Magnetic moments of Mg3Ni20P6 (Fm-3m)

The starting structure is Materials Project mp-14842.

VASP relaxed the atoms and the lattice in PBE, with PBE PAW potentials (Mg, P, Ni_pv), a 520 eV cutoff, Gaussian smearing of 0.1 eV and 4×4×4 k-points along the computed cell's own vectors. The spins are collinear and spin–orbit coupling is left out, so no moment has an orbital part. An atom's moment is the part within a sphere round it, so the atoms' moments needn't add up to the cell's.

Computing times, on virtual CPUs of a shared Intel Xeon server
Method | k-points | Work | Runs | Total CPU time
PBE (VASP) | 4×4×4 | 1 cell of 29 atoms, relaxed | 2 | 64 min
A total includes any relaxation, mostly from another method's geometry, and further runs for band edges, spin states, other properties or references, whose cells and meshes can differ.

The PBE formation energy is against the pure elements, each relaxed by the same method, and has no fitted corrections. In a test on known compounds, such values lay typically 0.05 eV per atom from measured enthalpies, and over 0.18 in one case of ten. It doesn't show whether the crystal is stable against other compounds.

The crystal is cubic (Fm-3m). Its 29-atom cell in extended XYZ format, in Å:
29
Lattice="0 5.5426 5.5426 5.5426 0 5.5426 5.5426 5.5426 0" pbc="T T T"
Mg 0 0 0
Mg 2.771 2.771 2.771
Mg 8.314 8.314 8.314
P 5.543 5.543 2.932
P 5.543 5.543 8.153
P 2.932 5.543 5.543
P 8.153 5.543 5.543
P 5.543 2.932 5.543
P 5.543 8.153 5.543
Ni 6.828 6.828 4.257
Ni 6.828 6.828 6.828
Ni 1.935 0 1.935
Ni 0 1.935 1.935
Ni 5.543 3.608 1.935
Ni 4.257 6.828 6.828
Ni 3.608 5.543 1.935
Ni 1.935 1.935 0
Ni 1.935 3.608 5.543
Ni 5.543 1.935 3.608
Ni 3.608 3.608 0
Ni 3.608 1.935 5.543
Ni 0 3.608 3.608
Ni 3.608 0 3.608
Ni 6.828 4.257 6.828
Ni 4.257 4.257 6.828
Ni 4.257 6.828 4.257
Ni 6.828 4.257 4.257
Ni 4.257 4.257 4.257
Ni 1.935 5.543 3.608

Spin moments in μB, in the same order of atoms:
PBE: 0.00 0.00 0.00 0.00 0.00 0.00 0.00 0.00 0.00 0.00 0.00 0.00 0.00 0.00 0.00 0.00 0.00 0.00 0.00 0.00 0.00 0.00 0.00 0.00 0.00 0.00 0.00 0.00 0.00

Property | Method and value
Net spin moment of the 29-atom cell | PBE gives 0.00 μB
Formation energy | PBE gives −0.487 eV/atom
Volume | PBE gives 11.74 Å³ per atom

In PBE the state given has no atom with a moment of 0.1 μB or more, and no gap or one of under 0.1 eV. Its spins started with sizes of 1.5 μB on Ni. The crystal was relaxed from a start with parallel spins. No antiparallel start was tried, and one might keep its moments. The relaxation kept the symmetry of the atoms and their starting spins. Any distortions of under 0.02 Å were then averaged out.